Relaxed structures: Y5Si3

In Y5Si3, one Si atom in 12 was replaced by Al, Sn or Sb. All runs used one cell of 32 atoms, in which the atoms and the lattice relaxed.

Y5Si3 (P63/mcm), relaxed in HSE12s:
{"group": "P6_3/mcm", "cell": {"a": 8.439, "c": 6.387}, "sites": [["Si", "6g", 0, 0.3945, 0.75], ["Y", "4d", "1/3", "2/3", 0], ["Y", "6g", 0, 0.2432, 0.25]]}

Al substituting for Si in Y5Si3 (P63/mcm), 1 in 12, relaxed in r2SCAN:
{"group": "Amm2", "cell": {"a": 12.85, "b": 14.697, "c": 8.472}, "sites": [["Al", "2b", 0.5, 0, 0.5993], ["Si", "2a", 0, 0, 0.6064], ["Si", "4c", 0.2538, 0, 0.3957], ["Si", "4d", 0, 0.1967, 0.197], ["Si", "4e", 0.5, 0.1973, 0.1971], ["Si", "8f", 0.2476, 0.1969, 0.8035], ["Y", "2a", 0, 0, 0.2429], ["Y", "2b", 0.5, 0, 0.2377], ["Y", "4c", 0.2496, 0, 0.7577], ["Y", "4d", 0, 0.1222, 0.8784], ["Y", "4e", 0.5, 0.1223, 0.8792], ["Y", "8f", 0.1243, 0.1654, 0.5003], ["Y", "8f", 0.248, 0.1217, 0.1227], ["Y", "8f", 0.3741, 0.1699, 0.4993]]}

Al substituting for Si in Y5Si3 (P63/mcm), 1 in 12, relaxed in PBEsol:
{"group": "Amm2", "cell": {"a": 12.617, "b": 14.562, "c": 8.391}, "sites": [["Al", "2b", 0.5, 0, 0.5985], ["Si", "2a", 0, 0, 0.6059], ["Si", "4c", 0.2546, 0, 0.3965], ["Si", "4d", 0, 0.1972, 0.1973], ["Si", "4e", 0.5, 0.1975, 0.1981], ["Si", "8f", 0.2475, 0.1971, 0.803], ["Y", "2a", 0, 0, 0.243], ["Y", "2b", 0.5, 0, 0.2378], ["Y", "4c", 0.2485, 0, 0.7571], ["Y", "4d", 0, 0.1224, 0.8783], ["Y", "4e", 0.5, 0.1227, 0.8795], ["Y", "8f", 0.1244, 0.1652, 0.5], ["Y", "8f", 0.2479, 0.1219, 0.1228], ["Y", "8f", 0.3738, 0.1707, 0.4995]]}

Al substituting for Si in Y5Si3 (P63/mcm), 1 in 12, relaxed in HSE06:
{"group": "Amm2", "cell": {"a": 12.823, "b": 14.664, "c": 8.455}, "sites": [["Al", "2b", 0.5, 0, 0.599], ["Si", "2a", 0, 0, 0.6059], ["Si", "4c", 0.2529, 0, 0.3962], ["Si", "4d", 0, 0.1971, 0.1975], ["Si", "4e", 0.5, 0.1977, 0.1973], ["Si", "8f", 0.2477, 0.1973, 0.8032], ["Y", "2a", 0, 0, 0.2426], ["Y", "2b", 0.5, 0, 0.2372], ["Y", "4c", 0.2494, 0, 0.7583], ["Y", "4d", 0, 0.1219, 0.8788], ["Y", "4e", 0.5, 0.1219, 0.8792], ["Y", "8f", 0.1241, 0.1655, 0.5005], ["Y", "8f", 0.248, 0.1214, 0.1224], ["Y", "8f", 0.374, 0.1697, 0.4991]]}

Al substituting for Si in Y5Si3 (P63/mcm), 1 in 12, relaxed in HSE12s:
{"group": "Amm2", "cell": {"a": 12.832, "b": 14.672, "c": 8.459}, "sites": [["Al", "2b", 0.5, 0, 0.599], ["Si", "2a", 0, 0, 0.6058], ["Si", "4c", 0.2531, 0, 0.3963], ["Si", "4d", 0, 0.1971, 0.1976], ["Si", "4e", 0.5, 0.1977, 0.1973], ["Si", "8f", 0.2477, 0.1973, 0.8031], ["Y", "2a", 0, 0, 0.2428], ["Y", "2b", 0.5, 0, 0.2375], ["Y", "4c", 0.2494, 0, 0.7581], ["Y", "4d", 0, 0.122, 0.8787], ["Y", "4e", 0.5, 0.1221, 0.8792], ["Y", "8f", 0.1242, 0.1654, 0.5004], ["Y", "8f", 0.2481, 0.1215, 0.1225], ["Y", "8f", 0.374, 0.1698, 0.4991]]}

Sn substituting for Si in Y5Si3 (P63/mcm), 1 in 12, relaxed in r2SCAN:
{"group": "Amm2", "cell": {"a": 12.834, "b": 14.734, "c": 8.491}, "sites": [["Si", "2a", 0, 0, 0.6075], ["Si", "4c", 0.2514, 0, 0.3939], ["Si", "4d", 0, 0.1965, 0.1965], ["Si", "4e", 0.5, 0.1972, 0.1984], ["Si", "8f", 0.2477, 0.1964, 0.8031], ["Sn", "2b", 0.5, 0, 0.6036], ["Y", "2a", 0, 0, 0.2435], ["Y", "2b", 0.5, 0, 0.2357], ["Y", "4c", 0.2485, 0, 0.7571], ["Y", "4d", 0, 0.1224, 0.8782], ["Y", "4e", 0.5, 0.1247, 0.8838], ["Y", "8f", 0.1243, 0.1652, 0.5005], ["Y", "8f", 0.2475, 0.1216, 0.1226], ["Y", "8f", 0.3727, 0.1722, 0.4974]]}

Sn substituting for Si in Y5Si3 (P63/mcm), 1 in 12, relaxed in PBEsol:
{"group": "Amm2", "cell": {"a": 12.609, "b": 14.591, "c": 8.408}, "sites": [["Si", "2a", 0, 0, 0.6067], ["Si", "4c", 0.2525, 0, 0.3952], ["Si", "4d", 0, 0.1972, 0.1969], ["Si", "4e", 0.5, 0.1976, 0.1992], ["Si", "8f", 0.2473, 0.1968, 0.8024], ["Sn", "2b", 0.5, 0, 0.6023], ["Y", "2a", 0, 0, 0.2433], ["Y", "2b", 0.5, 0, 0.2353], ["Y", "4c", 0.2482, 0, 0.7572], ["Y", "4d", 0, 0.1225, 0.8782], ["Y", "4e", 0.5, 0.1247, 0.8837], ["Y", "8f", 0.1244, 0.1649, 0.5002], ["Y", "8f", 0.2476, 0.1216, 0.1227], ["Y", "8f", 0.3727, 0.1727, 0.4976]]}

Sn substituting for Si in Y5Si3 (P63/mcm), 1 in 12, relaxed in HSE06:
{"group": "Amm2", "cell": {"a": 12.798, "b": 14.7, "c": 8.471}, "sites": [["Si", "2a", 0, 0, 0.6068], ["Si", "4c", 0.2515, 0, 0.3946], ["Si", "4d", 0, 0.1969, 0.1969], ["Si", "4e", 0.5, 0.1976, 0.1985], ["Si", "8f", 0.2477, 0.1968, 0.8028], ["Sn", "2b", 0.5, 0, 0.6029], ["Y", "2a", 0, 0, 0.2429], ["Y", "2b", 0.5, 0, 0.2354], ["Y", "4c", 0.2485, 0, 0.7576], ["Y", "4d", 0, 0.1221, 0.8785], ["Y", "4e", 0.5, 0.1243, 0.884], ["Y", "8f", 0.1243, 0.1651, 0.5006], ["Y", "8f", 0.2475, 0.1213, 0.1223], ["Y", "8f", 0.3728, 0.1722, 0.4973]]}

Sn substituting for Si in Y5Si3 (P63/mcm), 1 in 12, relaxed in HSE12s:
{"group": "Amm2", "cell": {"a": 12.809, "b": 14.707, "c": 8.475}, "sites": [["Si", "2a", 0, 0, 0.6067], ["Si", "4c", 0.2515, 0, 0.3947], ["Si", "4d", 0, 0.1969, 0.1969], ["Si", "4e", 0.5, 0.1976, 0.1986], ["Si", "8f", 0.2477, 0.1968, 0.8027], ["Sn", "2b", 0.5, 0, 0.6028], ["Y", "2a", 0, 0, 0.2432], ["Y", "2b", 0.5, 0, 0.2356], ["Y", "4c", 0.2485, 0, 0.7573], ["Y", "4d", 0, 0.1222, 0.8784], ["Y", "4e", 0.5, 0.1245, 0.8838], ["Y", "8f", 0.1243, 0.1651, 0.5006], ["Y", "8f", 0.2475, 0.1214, 0.1224], ["Y", "8f", 0.3728, 0.1722, 0.4973]]}

Sb substituting for Si in Y5Si3 (P63/mcm), 1 in 12, relaxed in r2SCAN:
{"group": "Amm2", "cell": {"a": 12.787, "b": 14.737, "c": 8.491}, "sites": [["Sb", "2b", 0.5, 0, 0.6062], ["Si", "2a", 0, 0, 0.6081], ["Si", "4c", 0.2509, 0, 0.3929], ["Si", "4d", 0, 0.1965, 0.1964], ["Si", "4e", 0.5, 0.1971, 0.1985], ["Si", "8f", 0.2488, 0.196, 0.8028], ["Y", "2a", 0, 0, 0.2441], ["Y", "2b", 0.5, 0, 0.2359], ["Y", "4c", 0.2476, 0, 0.7564], ["Y", "4d", 0, 0.1224, 0.8782], ["Y", "4e", 0.5, 0.1258, 0.8853], ["Y", "8f", 0.1247, 0.1655, 0.5006], ["Y", "8f", 0.2482, 0.1218, 0.1224], ["Y", "8f", 0.3727, 0.1724, 0.4968]]}

Sb substituting for Si in Y5Si3 (P63/mcm), 1 in 12, relaxed in PBEsol:
{"group": "Amm2", "cell": {"a": 12.564, "b": 14.592, "c": 8.408}, "sites": [["Sb", "2b", 0.5, 0, 0.6048], ["Si", "2a", 0, 0, 0.6071], ["Si", "4c", 0.2518, 0, 0.3943], ["Si", "4d", 0, 0.1971, 0.1969], ["Si", "4e", 0.5, 0.1975, 0.1992], ["Si", "8f", 0.2484, 0.1965, 0.8022], ["Y", "2a", 0, 0, 0.2439], ["Y", "2b", 0.5, 0, 0.2356], ["Y", "4c", 0.2477, 0, 0.7567], ["Y", "4d", 0, 0.1223, 0.8783], ["Y", "4e", 0.5, 0.1256, 0.8851], ["Y", "8f", 0.1247, 0.1653, 0.5004], ["Y", "8f", 0.2484, 0.1218, 0.1224], ["Y", "8f", 0.3728, 0.1726, 0.497]]}

Sb substituting for Si in Y5Si3 (P63/mcm), 1 in 12, relaxed in HSE06:
{"group": "Amm2", "cell": {"a": 12.75, "b": 14.701, "c": 8.469}, "sites": [["Sb", "2b", 0.5, 0, 0.6054], ["Si", "2a", 0, 0, 0.6073], ["Si", "4c", 0.2513, 0, 0.3936], ["Si", "4d", 0, 0.1969, 0.1968], ["Si", "4e", 0.5, 0.1974, 0.1986], ["Si", "8f", 0.2489, 0.1964, 0.8024], ["Y", "2a", 0, 0, 0.2435], ["Y", "2b", 0.5, 0, 0.2358], ["Y", "4c", 0.2477, 0, 0.757], ["Y", "4d", 0, 0.1221, 0.8786], ["Y", "4e", 0.5, 0.1254, 0.8854], ["Y", "8f", 0.1247, 0.1653, 0.5006], ["Y", "8f", 0.2482, 0.1216, 0.1221], ["Y", "8f", 0.3729, 0.1724, 0.4968]]}

Sb substituting for Si in Y5Si3 (P63/mcm), 1 in 12, relaxed in HSE12s:
{"group": "Amm2", "cell": {"a": 12.761, "b": 14.708, "c": 8.473}, "sites": [["Sb", "2b", 0.5, 0, 0.6054], ["Si", "2a", 0, 0, 0.6072], ["Si", "4c", 0.2512, 0, 0.3937], ["Si", "4d", 0, 0.1969, 0.1969], ["Si", "4e", 0.5, 0.1975, 0.1987], ["Si", "8f", 0.2489, 0.1965, 0.8024], ["Y", "2a", 0, 0, 0.2437], ["Y", "2b", 0.5, 0, 0.236], ["Y", "4c", 0.2477, 0, 0.7567], ["Y", "4d", 0, 0.1222, 0.8784], ["Y", "4e", 0.5, 0.1255, 0.8852], ["Y", "8f", 0.1247, 0.1654, 0.5006], ["Y", "8f", 0.2483, 0.1217, 0.1222], ["Y", "8f", 0.3729, 0.1723, 0.4969]]}
